Crystal record: Au3AlSbAs (P21/m)

This crystal was modelled from Au3InSbBi (P21/m) by replacing In by Al, then replacing Bi by As.

VASP relaxed the cell in PBEsol, with PBE PAW potentials (Al, As, Sb, Au), a 450 eV cutoff, Gaussian smearing of 0.1 eV. That geometry also served for the hybrid HSE06 (VASP).

Computing times, on virtual CPUs of a shared Intel Xeon server
Method | k-points | One run
PBEsol (VASP) | 5×7×4 | not given
r2SCAN (GPAW) | 5×7×4 | 5.1 min on 6 CPUs
TM (VASP) | 5×7×4 | not given
HSE06 (VASP) | 6×8×4 | not given
One run is the wall time to compute the 12-atom cell from scratch, at fixed geometry with those k-points, plus any analysis of its bands, orbitals and charges, which differs between methods. HSE06 (VASP) takes its exact exchange from every second k-point along each axis.

HSE06 tends to make a metal's bands too wide and its moments too large, so a GGA is often nearer to measurement. The density of states is a broadened average over interpolated bands, and can be 20% or more from the value at the Fermi level itself.

Method | Formation energy (eV/atom) | Volume per atom (Å³) | Density of states within 0.4 eV of E_F (states/eV per atom)
PBEsol | −0.100 | 19.50 | 0.39
HSE06 | n/a | n/a | 0.30

It has no band gap in PBEsol. It has none in HSE06 either. The machine-learned potential PET-MAD-S 1.6 has no result, as it relaxes the crystal to another structure.

Monoclinic, P21/m (No. 11), with a = 7.155 Å, b = 4.088 Å, c = 8.288 Å, β = 105.1°
Al 2e (0.146, 1/4, 0.439)
Sb 2e (0.372, 3/4, 0.143)
Au 2e (0.050, 1/4, 0.719), 2e (0.108, 1/4, 0.098), 2e (0.631, 1/4, 0.519)
As 2e (0.701, 1/4, 0.219)